Mg2Hg3S5 (I-4m2)

This crystal was built from Mg2Cd3S5 (I-4m2; itself made from CdS by substitution) by replacing Cd by Hg.

Method
We optimised the atoms and lattice with plane-wave HSE06 in VASP, keeping the symmetry. For comparison we relaxed it with r2SCAN (VASP) and the machine-learned potential PET-OMAD-S.

Computing times, on virtual CPUs of a shared Intel Xeon server
Method | k-points | One run
HSE06 (VASP) | 3×3×3 | 3.9 min on 8 CPUs
r2SCAN (VASP) | 6×6×6 | 5.2 min on 4 CPUs
MS1 (VASP) | 6×6×6 | 4.2 min on 2 CPUs
rSCAN (VASP) | 6×6×6 | 3.2 min on 4 CPUs
DSH (VASP) | 3×3×3 | 2.7 min on 12 CPUs
PET-OMAD-S | n/a | under 1 s on 1 CPU
One run is the wall time to compute the 10-atom cell from scratch, at fixed geometry with those k-points, plus any analysis of its bands, orbitals and charges, which differs between methods. One run of DSH (VASP) leaves out the run for its permittivity. Semilocal runs correct the energies, forces and stresses of HSE06 (VASP) for a coarse k-mesh, and a single run's time leaves them out.

Spin-orbit coupling is left out of the properties listed below, though the crystal holds Hg. The formation energy's elemental references include the S8 molecule. The HSE06 k-mesh is coarse, which can put its gap about 0.1 eV off.

Structure
The crystal is tetragonal (I-4m2). Its primitive cell in POSCAR format:
Mg2Hg3S5
1.0
0 -4.132 0
-4.132 0 0
2.066 -2.066 -14.4131
Mg S Hg
2 5 3
Direct
0.5987 0.4013 0.8026
0.4013 0.5987 0.1974
0.1448 0.3552 0.7103
0.5526 0.9474 0.8947
0.9474 0.5526 0.1053
0.3552 0.1448 0.2897
0.75 0.75 0.5
0.8026 0.1974 0.3949
0.1974 0.8026 0.6051
0 0 0

Mg has 4 S at 2.46 Å; Hg has 4 S at 2.56 Å.

Stability
At 0 K, PBEsol in the program VASP finds no imaginary vibration at the zone centre.

Properties
Property | Method and value
Band gap (eV) | HSE06 gives 1.67, r2SCAN gives 1.05
Formation energy (eV/atom) | HSE06 gives −0.745, r2SCAN gives −0.772, PET-OMAD-S gives −0.677
Volume per atom (Å³) | HSE06 gives 24.61, r2SCAN gives 24.63, PET-OMAD-S gives 24.10
Bulk modulus (GPa) | PET-OMAD-S gives 57
Harmonic-mean electron mass (m_e) | r2SCAN gives 0.148
Harmonic-mean hole mass (m_e) | r2SCAN gives 0.37

In HSE06 the gap is direct; the valence edge is mainly S p; the conduction edge is mainly Hg s and S s.